Computed properties of Fe7Ni (P-6m2)

This crystal was built from Fe7Co (P-6m2; itself made from Fe by substitution) by replacing Co by Ni.

The geometry is from PBEsol (VASP, 500 eV cutoff) under symmetry constraints. Single-point runs followed with r2SCAN+rVV10 (VASP). Values from the machine-learned potential MACE-MPA-0 follow a separate relaxation.

Computing times, on virtual CPUs of a shared Intel Xeon server
Method | k-points | One run
PBEsol (VASP) | 17×17×3 | 3.5 min on 6 CPUs
r2SCAN+rVV10 (VASP) | 17×17×3 | 19 min on 4 CPUs
MACE-MPA-0 | n/a | under 1 s on 1 CPU
One run is the wall time to compute the 8-atom cell from scratch, at fixed geometry with those k-points, plus any analysis of its bands, orbitals and charges, which differs between methods.

The density of states is a broadened average over interpolated bands, and can be 20% or more from the value at the Fermi level itself. The spins were started parallel, and another order may lie lower.

The crystal is hexagonal, P-6m2 (No. 187), with a = 2.432 Å, c = 15.535 Å. Its sites are Fe 2i (2/3, 1/3, 0.2473), 2g (0, 0, 0.1240), 1e (2/3, 1/3, 0), 2g (0, 0, 0.3701); Ni 1f (2/3, 1/3, 1/2).

Property | PBEsol | MACE-MPA-0 | r2SCAN+rVV10
Formation energy (eV/atom) | 0.008 | 0.113 | n/a
Spin moment per atom (μB) | 0.21 | n/a | 2.35
Volume per atom (Å³) | 9.95 | 11.08 | n/a
Bulk modulus (GPa) | n/a | 56 | n/a
Density of states at E_F (states/eV per atom) | 1.24 | n/a | 0.97

It has no band gap in PBEsol, and the states at the Fermi level are mainly Fe d. The force field MEAM disagrees on the bulk modulus, giving 175 GPa.

At 0 K, MACE-MPA-0 finds no imaginary vibration at the zone centre.